Magnetic moments of HoNi9Si4 (I4/mcm)

The starting structure is that of TbCo9Si4 (I4/mcm), with Tb replaced by Ho, and Co replaced by Ni.

VASP relaxed the atoms and the lattice in PBE, with PBE PAW potentials (Si, Ni_pv, Ho_3), a 520 eV cutoff, Gaussian smearing of 0.1 eV and 5×5×5 k-points along the computed cell's own vectors. The spins are collinear and spin–orbit coupling is left out, so no moment has an orbital part. An atom's moment is the part within a sphere round it, so the atoms' moments needn't add up to the cell's.

Computing times, on virtual CPUs of a shared Intel Xeon server
Method | k-points | Work | Runs | Total CPU time
PBE (VASP) | 5×5×5 | 1 cell of 28 atoms, relaxed | 2 | 2.7 h
A total includes any relaxation, mostly from another method's geometry, and further runs for band edges, spin states, other properties or references, whose cells and meshes can differ.

The 4f electrons of Ho are frozen in the core, as in Ho³⁺, so no computed moment includes theirs. By Hund's rules the free ion has 10 μB, from spin and orbit together, and a crystal's field can lower that. The PBE formation energy is against the pure elements, each relaxed by the same method, and has no fitted corrections. In a test on known compounds, such values lay typically 0.05 eV per atom from measured enthalpies, and over 0.18 in one case of ten. It doesn't show whether the crystal is stable against other compounds.

Property | Method and value
Net spin moment of the 28-atom cell, without the 4f electrons of Ho | PBE gives 0.00 μB
Formation energy | PBE gives −0.581 eV/atom
Volume | PBE gives 12.25 Å³ per atom

In PBE the state given has no atom with a moment of 0.1 μB or more, and no gap or one of under 0.1 eV. Its spins started with sizes of 1.5 μB on Ni. The crystal was relaxed from a start with parallel spins. No antiparallel start was tried, and one might keep its moments. The relaxation kept the symmetry of the atoms and their starting spins. Any distortions of under 0.02 Å were then averaged out.

The crystal is tetragonal (I4/mcm). Its 28-atom cell in POSCAR format:
HoNi9Si4
1.0
-3.8825 3.8825 5.6898
3.8825 -3.8825 5.6898
3.8825 3.8825 -5.6898
Si Ni Ho
8 18 2
Direct
0.5511 0.0511 0.8393
0.2118 0.7118 0.1607
0.7118 0.5511 0.5
0.0511 0.2118 0.5
0.2882 0.4489 0.5
0.9489 0.7882 0.5
0.4489 0.9489 0.1607
0.7882 0.2882 0.8393
0.7981 0.9304 0.7284
0.4304 0.2981 0.7284
0.3181 0.8181 0.7658
0.8181 0.0523 0.5
0.5523 0.3181 0.5
0.1819 0.9477 0.5
0.4477 0.6819 0.5
0.9477 0.4477 0.7658
0.6819 0.1819 0.2342
0.0523 0.5523 0.2342
0.0696 0.7981 0.8677
0.9304 0.2019 0.1323
0.2981 0.5696 0.8677
0.7019 0.4304 0.1323
0.5696 0.7019 0.2716
0.5 0 0.5
0 0.5 0.5
0.2019 0.0696 0.2716
0.75 0.75 0
0.25 0.25 0

Spin moments in μB, without the 4f electrons of Ho, in the same order of atoms:
PBE: 0.00 0.00 0.00 0.00 0.00 0.00 0.00 0.00 0.00 0.00 0.00 0.00 0.00 0.00 0.00 0.00 0.00 0.00 0.00 0.00 0.00 0.00 0.00 0.00 0.00 0.00 0.00 0.00